Relaxed structures: CoPt4Ni3Si8

A uniaxial stress strained CoPt4Ni3Si8 along [001]. Positive strain is tensile. Indices refer to the conventional cell of the ordered crystal (Pm). The atoms and the rest of the lattice relaxed, so that the only stress is the imposed one.

CoPt4Ni3Si8 (Pm), +0.8% uniaxial strain along [001], relaxed in PBE (VASP) (doubtful: the result may have an error that comes from the set-up or the analysis):
{"group": "Pm", "cell": {"a": 5.385, "b": 3.458, "c": 11.821, "beta": 90.11}, "sites": [["Co", "1a", 0.0025, 0, 0.9106], ["Ni", "1a", 0.5033, 0, 0.3373], ["Ni", "1b", 0.4891, 0.5, 0.1529], ["Ni", "1b", 0.9869, 0.5, 0.0958], ["Pt", "1a", 0.0032, 0, 0.3945], ["Pt", "1a", 0.5029, 0, 0.8562], ["Pt", "1b", 0.0082, 0.5, 0.5961], ["Pt", "1b", 0.5087, 0.5, 0.6554], ["Si", "1a", 0.1653, 0, 0.7241], ["Si", "1a", 0.1883, 0, 0.197], ["Si", "1a", 0.6706, 0, 0.5295], ["Si", "1a", 0.6911, 0, 0.0498], ["Si", "1b", 0.3017, 0.5, 0.9703], ["Si", "1b", 0.332, 0.5, 0.4482], ["Si", "1b", 0.8111, 0.5, 0.2769], ["Si", "1b", 0.8351, 0.5, 0.8053]]}

CoPt4Ni3Si8 (Pm), +1.6% uniaxial strain along [001], relaxed in PBE (VASP) (doubtful: the result may have an error that comes from the set-up or the analysis):
{"group": "Pm", "cell": {"a": 5.378, "b": 3.446, "c": 11.915, "beta": 90.11}, "sites": [["Co", "1a", 0.0023, 0, 0.91], ["Ni", "1a", 0.5031, 0, 0.3377], ["Ni", "1b", 0.4894, 0.5, 0.1524], ["Ni", "1b", 0.9873, 0.5, 0.0962], ["Pt", "1a", 0.0027, 0, 0.3944], ["Pt", "1a", 0.5025, 0, 0.8564], ["Pt", "1b", 0.0084, 0.5, 0.5961], ["Pt", "1b", 0.5088, 0.5, 0.6557], ["Si", "1a", 0.1661, 0, 0.7242], ["Si", "1a", 0.1886, 0, 0.1978], ["Si", "1a", 0.6711, 0, 0.5293], ["Si", "1a", 0.6914, 0, 0.049], ["Si", "1b", 0.3014, 0.5, 0.9708], ["Si", "1b", 0.3315, 0.5, 0.4489], ["Si", "1b", 0.8107, 0.5, 0.2764], ["Si", "1b", 0.8346, 0.5, 0.8046]]}

CoPt4Ni3Si8 (Pm), +2.4% uniaxial strain along [001], relaxed in PBE (VASP) (doubtful: the result may have an error that comes from the set-up or the analysis):
{"group": "Pm", "cell": {"a": 5.371, "b": 3.434, "c": 12.008, "beta": 90.11}, "sites": [["Co", "1a", 0.0022, 0, 0.9095], ["Ni", "1a", 0.5029, 0, 0.338], ["Ni", "1b", 0.4898, 0.5, 0.1519], ["Ni", "1b", 0.9876, 0.5, 0.0966], ["Pt", "1a", 0.0022, 0, 0.3942], ["Pt", "1a", 0.5022, 0, 0.8566], ["Pt", "1b", 0.0086, 0.5, 0.596], ["Pt", "1b", 0.509, 0.5, 0.6559], ["Si", "1a", 0.167, 0, 0.7243], ["Si", "1a", 0.1889, 0, 0.1987], ["Si", "1a", 0.6717, 0, 0.5292], ["Si", "1a", 0.6917, 0, 0.0481], ["Si", "1b", 0.301, 0.5, 0.9712], ["Si", "1b", 0.331, 0.5, 0.4496], ["Si", "1b", 0.8103, 0.5, 0.276], ["Si", "1b", 0.834, 0.5, 0.804]]}

CoPt4Ni3Si8 (Pm), +2.4% uniaxial strain along [001], other dimensions held, relaxed in PBE (VASP) (doubtful: the result may have an error that comes from the set-up or the analysis):
{"group": "Pm", "cell": {"a": 5.393, "b": 3.471, "c": 12.008, "beta": 90.11}, "sites": [["Co", "1a", 0.0014, 0, 0.909], ["Ni", "1a", 0.5021, 0, 0.3388], ["Ni", "1b", 0.4906, 0.5, 0.1516], ["Ni", "1b", 0.9883, 0.5, 0.0967], ["Pt", "1a", 0.0014, 0, 0.3942], ["Pt", "1a", 0.5013, 0, 0.8565], ["Pt", "1b", 0.0095, 0.5, 0.5963], ["Pt", "1b", 0.51, 0.5, 0.6556], ["Si", "1a", 0.1669, 0, 0.7238], ["Si", "1a", 0.1898, 0, 0.1983], ["Si", "1a", 0.6722, 0, 0.53], ["Si", "1a", 0.6924, 0, 0.0483], ["Si", "1b", 0.3008, 0.5, 0.9703], ["Si", "1b", 0.33, 0.5, 0.4493], ["Si", "1b", 0.8101, 0.5, 0.2768], ["Si", "1b", 0.8332, 0.5, 0.8044]]}
